Relaxed structures: WMoGe2Si2

Biaxial strain was applied to WMoGe2Si2 in the (010) plane. Positive strain is tensile. Indices refer to the conventional cell of the ordered crystal (Cm). On the tetragonal axes of the simpler crystal in which Mo and W aren't told apart, (010) is of the type {100}. The atoms and the rest of the lattice relaxed, so that the only stress is the imposed one.

WMoGe2Si2 (Cm), relaxed in r2SCAN (VASP):
{"group": "Cm", "cell": {"a": 8.643, "b": 3.266, "c": 6.53, "beta": 112.2}, "sites": [["Ge", "2a", 0.1647, 0.5, 0.3318], ["Ge", "2a", 0.165, 0.5, 0.833], ["Mo", "2a", 0.4967, 0.5, 0.9983], ["Si", "2a", 0.3382, 0, 0.669], ["Si", "2a", 0.3388, 0, 0.1695], ["W", "2a", 0.4966, 0.5, 0.4984]]}

WMoGe2Si2 (Cm), relaxed in PBEsol (GPAW):
{"group": "Cm", "cell": {"a": 8.646, "b": 3.252, "c": 6.504, "beta": 112.09}, "sites": [["Ge", "2a", 0.165, 0.5, 0.3316], ["Ge", "2a", 0.1654, 0.5, 0.8336], ["Mo", "2a", 0.4968, 0.5, 0.9983], ["Si", "2a", 0.3377, 0, 0.669], ["Si", "2a", 0.3384, 0, 0.169], ["W", "2a", 0.4968, 0.5, 0.4985]]}

WMoGe2Si2 (Cm), relaxed in SCAN (VASP):
{"group": "Cm", "cell": {"a": 8.622, "b": 3.252, "c": 6.503, "beta": 112.15}, "sites": [["Ge", "2a", 0.1641, 0.5, 0.3319], ["Ge", "2a", 0.1643, 0.5, 0.8322], ["Mo", "2a", 0.4969, 0.5, 0.9985], ["Si", "2a", 0.3387, 0, 0.6687], ["Si", "2a", 0.3393, 0, 0.1703], ["W", "2a", 0.4966, 0.5, 0.4985]]}

WMoGe2Si2 (Cm), -1.2% biaxial strain in the (010) plane, relaxed in r2SCAN (VASP):
{"group": "Cm", "cell": {"a": 8.539, "b": 3.286, "c": 6.452, "beta": 112.2}, "sites": [["Ge", "2a", 0.1649, 0.5, 0.3319], ["Ge", "2a", 0.1653, 0.5, 0.8332], ["Mo", "2a", 0.4971, 0.5, 0.9985], ["Si", "2a", 0.3375, 0, 0.6687], ["Si", "2a", 0.338, 0, 0.169], ["W", "2a", 0.4971, 0.5, 0.4986]]}

WMoGe2Si2 (Cm), -1.2% biaxial strain in the (010) plane, relaxed in PBEsol (GPAW):
{"group": "Cm", "cell": {"a": 8.542, "b": 3.274, "c": 6.426, "beta": 112.09}, "sites": [["Ge", "2a", 0.1651, 0.5, 0.3316], ["Ge", "2a", 0.1657, 0.5, 0.8338], ["Mo", "2a", 0.4973, 0.5, 0.9985], ["Si", "2a", 0.3371, 0, 0.6688], ["Si", "2a", 0.3376, 0, 0.1686], ["W", "2a", 0.4972, 0.5, 0.4987]]}

WMoGe2Si2 (Cm), +1.2% biaxial strain in the (010) plane, relaxed in r2SCAN (VASP):
{"group": "Cm", "cell": {"a": 8.747, "b": 3.247, "c": 6.609, "beta": 112.2}, "sites": [["Ge", "2a", 0.1644, 0.5, 0.3316], ["Ge", "2a", 0.1646, 0.5, 0.8328], ["Mo", "2a", 0.4962, 0.5, 0.998], ["Si", "2a", 0.339, 0, 0.6693], ["Si", "2a", 0.3397, 0, 0.1701], ["W", "2a", 0.4961, 0.5, 0.4982]]}

WMoGe2Si2 (Cm), +1.2% biaxial strain in the (010) plane, relaxed in PBEsol (GPAW):
{"group": "Cm", "cell": {"a": 8.749, "b": 3.231, "c": 6.582, "beta": 112.09}, "sites": [["Ge", "2a", 0.1648, 0.5, 0.3314], ["Ge", "2a", 0.165, 0.5, 0.8334], ["Mo", "2a", 0.4963, 0.5, 0.9981], ["Si", "2a", 0.3384, 0, 0.6694], ["Si", "2a", 0.3392, 0, 0.1695], ["W", "2a", 0.4963, 0.5, 0.4983]]}

WMoGe2Si2 (Cm), +2.4% biaxial strain in the (010) plane, relaxed in r2SCAN (VASP):
{"group": "Cm", "cell": {"a": 8.85, "b": 3.228, "c": 6.687, "beta": 112.2}, "sites": [["Ge", "2a", 0.1641, 0.5, 0.3314], ["Ge", "2a", 0.1641, 0.5, 0.8325], ["Mo", "2a", 0.4956, 0.5, 0.9977], ["Si", "2a", 0.3399, 0, 0.6698], ["Si", "2a", 0.3408, 0, 0.1707], ["W", "2a", 0.4955, 0.5, 0.4979]]}

WMoGe2Si2 (Cm), +2.4% biaxial strain in the (010) plane, relaxed in PBEsol (GPAW):
{"group": "Cm", "cell": {"a": 8.853, "b": 3.21, "c": 6.66, "beta": 112.09}, "sites": [["Ge", "2a", 0.1645, 0.5, 0.3312], ["Ge", "2a", 0.1646, 0.5, 0.8332], ["Mo", "2a", 0.4958, 0.5, 0.9978], ["Si", "2a", 0.3391, 0, 0.6698], ["Si", "2a", 0.3402, 0, 0.17], ["W", "2a", 0.4958, 0.5, 0.498]]}

WMoGe2Si2 (Cm), +2.4% biaxial strain in the (010) plane, relaxed in SCAN (VASP):
{"group": "Cm", "cell": {"a": 8.829, "b": 3.213, "c": 6.659, "beta": 112.15}, "sites": [["Ge", "2a", 0.1634, 0.5, 0.3316], ["Ge", "2a", 0.1634, 0.5, 0.8317], ["Mo", "2a", 0.4956, 0.5, 0.9977], ["Si", "2a", 0.3406, 0, 0.6695], ["Si", "2a", 0.3414, 0, 0.1717], ["W", "2a", 0.4956, 0.5, 0.4979]]}

WMoGe2Si2 (Cm), +2.4% biaxial strain in the (010) plane, other dimensions held, relaxed in r2SCAN (VASP):
{"group": "Cm", "cell": {"a": 8.85, "b": 3.266, "c": 6.687, "beta": 112.2}, "sites": [["Ge", "2a", 0.1639, 0.5, 0.3314], ["Ge", "2a", 0.164, 0.5, 0.8324], ["Mo", "2a", 0.4957, 0.5, 0.9978], ["Si", "2a", 0.34, 0, 0.6697], ["Si", "2a", 0.3409, 0, 0.1708], ["W", "2a", 0.4956, 0.5, 0.4979]]}

WMoGe2Si2 (Cm), +2.4% biaxial strain in the (010) plane, other dimensions held, relaxed in PBEsol (GPAW):
{"group": "Cm", "cell": {"a": 8.853, "b": 3.252, "c": 6.66, "beta": 112.09}, "sites": [["Ge", "2a", 0.1643, 0.5, 0.3313], ["Ge", "2a", 0.1645, 0.5, 0.8331], ["Mo", "2a", 0.4959, 0.5, 0.9978], ["Si", "2a", 0.3393, 0, 0.6697], ["Si", "2a", 0.3402, 0, 0.1701], ["W", "2a", 0.4958, 0.5, 0.498]]}
